Computed properties of Pb2Hg3ZnS6 (P3m1)

Pb2Hg3ZnS6 was modelled from Cd2Hg3ZnS6 (P3m1; itself made from CdS by substitution) by replacing Cd by Pb.

PBEsol: plane-wave DFT (VASP), gave the structure
HSE06: hybrid DFT (VASP), relaxed for itself
PET-OMat-S: machine-learned potential, relaxed for itself

Computing times, on virtual CPUs of a shared Intel Xeon server
Method | k-points | One run
PBEsol (VASP) | 7×7×1 | not given
r2SCAN (GPAW) | 7×7×1 | 5.5 min on 8 CPUs
TASK (VASP) | 7×7×1 | not given
B1WC (VASP) | 4×4×1 | not given
HSE06 (VASP) | 4×4×1 | not given
PET-OMat-S | n/a | under 1 s on 1 CPU
One run is the wall time to compute the 12-atom cell from scratch, at fixed geometry with those k-points, plus any analysis of its bands, orbitals and charges, which differs between methods. Semilocal runs correct the energies, forces and stresses of B1WC (VASP) and HSE06 (VASP) for a coarse k-mesh, and a single run's time leaves them out.

A machine-learned potential finds that this structure, once disturbed, distorts and gains at least 34 meV per atom. Spin-orbit coupling is left out of the properties listed below, though the crystal holds Hg and Pb. The formation energy's elemental references include the S8 molecule. The HSE06 k-mesh is coarse, which can put its gap about 0.05 eV off.

data_Pb2Hg3ZnS6
_symmetry_space_group_name_H-M 'P3m1'
_symmetry_Int_Tables_number 156
_cell_length_a 4.113
_cell_length_b 4.113
_cell_length_c 22.114
_cell_angle_alpha 90
_cell_angle_beta 90
_cell_angle_gamma 120
loop_
_atom_site_label
_atom_site_fract_x
_atom_site_fract_y
_atom_site_fract_z
S1 0.3333 0.6667 0.2826
S2 0 0 0.1496
S3 0.3333 0.6667 0.6374
S4 0 0 0.4364
S5 0.3333 0.6667 0.9476
S6 0 0 0.7931
Zn1 0.3333 0.6667 0.1752
Pb1 0 0 0.0098
Pb2 0.3333 0.6667 0.4989
Hg1 0 0 0.3185
Hg2 0.3333 0.6667 0.8297
Hg3 0 0 0.6752

Band gap (eV): PBEsol gives 0.57, HSE06 gives 1.37
Formation energy (eV/atom): PBEsol gives −0.275, HSE06 gives −0.336, PET-OMat-S gives −0.282
Volume per atom (Å³): PBEsol gives 27.00, HSE06 gives 27.85, PET-OMat-S gives 28.56
Harmonic-mean electron mass (m_e): PBEsol gives 0.155, HSE06 gives 0.228

In PBEsol the gap is direct; the valence edge is mainly S p and Hg d; the conduction edge is mainly Hg s, S s and S p.

At 0 K, PBEsol finds a vibration that is very soft or unstable.